Relaxed structures: Cs2NaInBr6

In Cs2NaInBr6, every In atom was replaced by Ga, Sb or Bi. Each began in the structure of Cs2NaInBr6, and the atoms and the lattice relaxed within its symmetry.

Cs2NaInBr6 (Fm-3m), relaxed in PBEsol (VASP):
{"group": "Fm-3m", "cell": {"a": 11.078}, "sites": [["Br", "24e", 0, 0, 0.259], ["Cs", "8c", 0.25, 0.25, 0.25], ["In", "4b", 0, 0, 0.5], ["Na", "4a", 0, 0, 0]]}

Cs2NaInBr6 (Fm-3m), relaxed in BEEF-vdW (VASP):
{"group": "Fm-3m", "cell": {"a": 11.452}, "sites": [["Br", "24e", 0, 0, 0.2607], ["Cs", "8c", 0.25, 0.25, 0.25], ["In", "4b", 0, 0, 0.5], ["Na", "4a", 0, 0, 0]]}

Cs2NaGaBr6 (Fm-3m), relaxed in PBEsol (VASP):
{"group": "Fm-3m", "cell": {"a": 10.851}, "sites": [["Br", "24e", 0, 0, 0.2662], ["Cs", "8c", 0.25, 0.25, 0.25], ["Ga", "4b", 0, 0, 0.5], ["Na", "4a", 0, 0, 0]]}

Cs2NaGaBr6 (Fm-3m), relaxed in BEEF-vdW (VASP):
{"group": "Fm-3m", "cell": {"a": 11.234}, "sites": [["Br", "24e", 0, 0, 0.2676], ["Cs", "8c", 0.25, 0.25, 0.25], ["Ga", "4b", 0, 0, 0.5], ["Na", "4a", 0, 0, 0]]}

Cs2NaGaBr6 (Fm-3m), relaxed in HSE06 (VASP):
{"group": "Fm-3m", "cell": {"a": 11.03}, "sites": [["Br", "24e", 0, 0, 0.2686], ["Cs", "8c", 0.25, 0.25, 0.25], ["Ga", "4b", 0, 0, 0.5], ["Na", "4a", 0, 0, 0]]}

Cs2NaSbBr6 (Fm-3m), relaxed in PBEsol (VASP):
{"group": "Fm-3m", "cell": {"a": 11.269}, "sites": [["Br", "24e", 0, 0, 0.2538], ["Cs", "8c", 0.25, 0.25, 0.25], ["Na", "4a", 0, 0, 0], ["Sb", "4b", 0, 0, 0.5]]}

Cs2NaSbBr6 (Fm-3m), relaxed in BEEF-vdW (VASP):
{"group": "Fm-3m", "cell": {"a": 11.626}, "sites": [["Br", "24e", 0, 0, 0.2556], ["Cs", "8c", 0.25, 0.25, 0.25], ["Na", "4a", 0, 0, 0], ["Sb", "4b", 0, 0, 0.5]]}

Cs2NaSbBr6 (Fm-3m), relaxed in r2SCAN (GPAW):
{"group": "Fm-3m", "cell": {"a": 11.371}, "sites": [["Br", "24e", 0, 0, 0.2541], ["Cs", "8c", 0.25, 0.25, 0.25], ["Na", "4a", 0, 0, 0], ["Sb", "4b", 0, 0, 0.5]]}

Cs2NaBiBr6 (Fm-3m), unstable to distortion according to a learned potential, relaxed in PBEsol (VASP):
{"group": "Fm-3m", "cell": {"a": 11.367}, "sites": [["Bi", "4b", 0, 0, 0.5], ["Br", "24e", 0, 0, 0.2512], ["Cs", "8c", 0.25, 0.25, 0.25], ["Na", "4a", 0, 0, 0]]}

Cs2NaBiBr6 (Fm-3m), unstable to distortion according to a learned potential, relaxed in BEEF-vdW (VASP):
{"group": "Fm-3m", "cell": {"a": 11.724}, "sites": [["Bi", "4b", 0, 0, 0.5], ["Br", "24e", 0, 0, 0.253], ["Cs", "8c", 0.25, 0.25, 0.25], ["Na", "4a", 0, 0, 0]]}

Cs2NaBiBr6 (Fm-3m), unstable to distortion according to a learned potential, relaxed in r2SCAN (GPAW):
{"group": "Fm-3m", "cell": {"a": 11.47}, "sites": [["Bi", "4b", 0, 0, 0.5], ["Br", "24e", 0, 0, 0.2516], ["Cs", "8c", 0.25, 0.25, 0.25], ["Na", "4a", 0, 0, 0]]}

Cs2NaBiBr6 (Fm-3m), unstable to distortion according to a learned potential, relaxed in HSE06 (VASP):
{"group": "Fm-3m", "cell": {"a": 11.544}, "sites": [["Bi", "4b", 0, 0, 0.5], ["Br", "24e", 0, 0, 0.2534], ["Cs", "8c", 0.25, 0.25, 0.25], ["Na", "4a", 0, 0, 0]]}

Cs2NaGaBr6 (Fm-3m), held on the lattice of Cs2NaInBr6, relaxed in PBEsol (VASP):
{"group": "Fm-3m", "cell": {"a": 11.078}, "sites": [["Br", "24e", 0, 0, 0.2692], ["Cs", "8c", 0.25, 0.25, 0.25], ["Ga", "4b", 0, 0, 0.5], ["Na", "4a", 0, 0, 0]]}

Cs2NaGaBr6 (Fm-3m), held on the lattice of Cs2NaInBr6, relaxed in BEEF-vdW (VASP):
{"group": "Fm-3m", "cell": {"a": 11.453}, "sites": [["Br", "24e", 0, 0, 0.2702], ["Cs", "8c", 0.25, 0.25, 0.25], ["Ga", "4b", 0, 0, 0.5], ["Na", "4a", 0, 0, 0]]}

Cs2NaGaBr6 (Fm-3m), held on the lattice of Cs2NaInBr6, relaxed in HSE06 (VASP):
{"group": "Fm-3m", "cell": {"a": 11.251}, "sites": [["Br", "24e", 0, 0, 0.2716], ["Cs", "8c", 0.25, 0.25, 0.25], ["Ga", "4b", 0, 0, 0.5], ["Na", "4a", 0, 0, 0]]}
